Orthorhombic Zr3V2Si3 from first principles

The starting structure is that of Zr3Co2Si3 (Cmcm), with Co replaced by V.

Method
VASP relaxed the atoms and the lattice in PBE, with PBE PAW potentials (Si, V_pv, Zr_sv), a 520 eV cutoff, Gaussian smearing of 0.1 eV and 8×8×2 k-points along the computed cell's own vectors. The spins are collinear and spin–orbit coupling is left out, so no moment has an orbital part. An atom's moment is the part within a sphere round it, so the atoms' moments needn't add up to the cell's.

Computing times, on virtual CPUs of a shared Intel Xeon server
Method | k-points | Work | Runs | Total CPU time
PBE (VASP) | 8×8×2 | 1 cell of 16 atoms, relaxed | 4 | 3.3 h
A total includes any relaxation, mostly from another method's geometry, and further runs for band edges, spin states, other properties or references, whose cells and meshes can differ.

The PBE formation energy is against the pure elements, each relaxed by the same method, and has no fitted corrections. In a test on known compounds, such values lay typically 0.05 eV per atom from measured enthalpies, and over 0.18 in one case of ten. It doesn't show whether the crystal is stable against other compounds.

Structure
The crystal is orthorhombic, Cmcm (No. 63), with a = 3.616 Å, b = 11.334 Å, c = 13.267 Å. These and the sites are of the conventional cell, and the computed one has 16 atoms.

Element | Site | Position | Spin moment in PBE (μB)
Si | 8f | 0, 0.4050, 0.0410 | 0.00
Si | 4c | 0, 0.6676, 1/4 | 0.00
V | 8f | 0, 0.2320, 0.5754 | 0.00
Zr | 8f | 0, 0.0639, 0.1201 | 0.00
Zr | 4c | 0, 0.3550, 1/4 | 0.00

Results
Net spin moment of the 16-atom cell: PBE gives 0.00 μB
Formation energy: PBE gives −0.726 eV/atom
Volume: PBE gives 16.99 Å³ per atom

In PBE the state given has no atom with a moment of 0.1 μB or more, and no gap or one of under 0.1 eV. Its spins started with sizes of 2.5 μB on V. The crystal was first relaxed from a start with parallel spins, and two other patterns of signs were then tried at that geometry. Both ended with much the same moments as the first. An order that wasn't tried may lie lower. The relaxation kept the symmetry of the atoms and their starting spins. Any distortions of under 0.02 Å were then averaged out.